Computed properties of PNbSb2O10 (Pm)

This crystal was derived from TaNbV2O10 (Pm; itself made from Ta2O5 by substitution) by replacing V by Sb, then replacing Ta by P.

We optimised the atoms and lattice with plane-wave PBEsol in VASP, keeping the symmetry. For comparison we relaxed it with the machine-learned potential SevenNet-l3i5.

Computing times, on virtual CPUs of a shared server
Method | k-points | One run
PBEsol (VASP) | 5×9×5 | 3.4 min on 4 CPUs
SevenNet-l3i5 | n/a | 2 s on 1 CPU
One run is the wall time to compute the 14-atom cell from scratch, at fixed geometry with those k-points, plus any analysis of its bands, orbitals and charges, which differs between methods.

An atom moved by 0.9 Å as the cell relaxed, so its bonds may not be those that it was built with. The cell's proportions changed by 44% as it relaxed. A machine-learned potential finds that this structure, once disturbed, distorts and gains at least 93 meV per atom. The density of states is a broadened average over interpolated bands, and can be 20% or more from the value at the Fermi level itself. The orbitals' densities at the program's own Fermi level add up to more than the PBEsol density of states. Two such values in three are over 10% too low, and some by half. The formation energy's elemental references include orthorhombic P.

The crystal is monoclinic (Pm). Its primitive cell in POSCAR format:
PNbSb2O10
1.0
6.5043 0 -1.0025
0 3.3985 0
-3.2103 0 9.3186
O Sb Nb P
10 2 1 1
Direct
0.1863 0.5 0.9849
0.7021 0.5 0.9901
0.1575 0 0.6242
0.8917 0 0.3019
0.4487 0 0.0675
0.2527 0.5 0.3703
0.7813 0.5 0.4937
0.0668 0 0.1067
0.9695 0 0.8184
0.5493 0 0.6054
0.2264 0 0.4547
0.8418 0 0.6012
0.752 0 0.0877
0.1738 0 0.9935

At 0 K, SevenNet-l3i5 finds it unstable, with imaginary vibration at the zone centre (down to 193i cm⁻¹).

Property | Method and value
Formation energy (eV/atom) | PBEsol gives −1.710, SevenNet-l3i5 gives −1.574
Volume per atom (Å³) | PBEsol gives 13.93, SevenNet-l3i5 gives 14.48
Density of states within 0.4 eV of E_F (states/eV per atom) | PBEsol gives 0.08

It has no band gap in PBEsol, and the states at the Fermi level are mainly O p.